Computed properties of AuInGe2O6 (R3)

This crystal was derived from CuInGe2O6 (R3; itself made from ZnSnO3 by substitution) by replacing Cu by Au.

How was it computed?
Our DFT code relaxed the cell in r2SCAN, with our DFT code's soft PAW datasets, plane waves to 500 eV, Gaussian smearing of 0.1 eV. A copy was also relaxed with PBEsol (our DFT code) and the machine-learned potential SevenNet-0.

Computing times, on virtual CPUs of a shared AMD EPYC server
Method | k-points | One run
r2SCAN (our DFT code) | 8×8×8 | 81 s on 1 CPU
r2SCAN (VASP) | 8×8×8 | not given
PBEsol (our DFT code) | 8×8×8 | 64 s on 1 CPU
SCAN+rVV10 (VASP) | 8×8×8 | not given
r2SCAN+rVV10 (our DFT code) | 8×8×8 | 55 s on 1 CPU
HSE06 (our DFT code) | 4×4×4 | 79 s on 1 CPU
SevenNet-0 | n/a | under 1 s on 1 CPU
One run is the wall time to compute the 10-atom cell from scratch, at fixed geometry with those k-points, plus any analysis of its bands, orbitals and charges, which differs between methods.

The density of states is a broadened average over interpolated bands, and can be 20% or more from the value at the Fermi level itself. A review of the runs doubts the band gap from HSE06 (our DFT code), as the k-mesh, or the interpolation on it, may be too coarse. A review of the runs doubts the band gap from HSE06 (our DFT code), as the smearing may have much effect on the result.

Where are the atoms?
data_AuInGe2O6
_symmetry_space_group_name_H-M 'R3'
_symmetry_Int_Tables_number 146
_cell_length_a 5.265
_cell_length_b 5.265
_cell_length_c 13.373
_cell_angle_alpha 90
_cell_angle_beta 90
_cell_angle_gamma 120
loop_
_atom_site_label
_atom_site_fract_x
_atom_site_fract_y
_atom_site_fract_z
O1 0.0892 0.3215 0.0923
O2 0.0009 0.607 0.255
Au1 0 0 0.7489
Ge1 0 0 0.9954
Ge2 0 0 0.4979
In1 0 0 0.2189

What does the calculation predict?
Property | Method and value
Formation energy (eV/atom) | r2SCAN gives −1.200, PBEsol gives −1.125, SevenNet-0 gives −1.094
Volume per atom (Å³) | r2SCAN gives 10.70, PBEsol gives 10.79, SevenNet-0 gives 11.36
Bulk modulus (GPa) | PBEsol gives 160, SevenNet-0 gives 108
Density of states at E_F (states/eV per atom) | r2SCAN gives 0.25, PBEsol gives 0.30
Shear modulus (GPa) | PBEsol gives 68, SevenNet-0 gives 47
Debye temperature from elasticity (K) | PBEsol gives 425, SevenNet-0 gives 356
Highest phonon at Γ (cm⁻¹) | PBEsol gives 628, SevenNet-0 gives 647

It has no band gap in r2SCAN, and the states at the Fermi level are mainly Au d and O p.

What is known of its stability?
At 0 K, r2SCAN finds no imaginary vibration in a supercell of 80 atoms.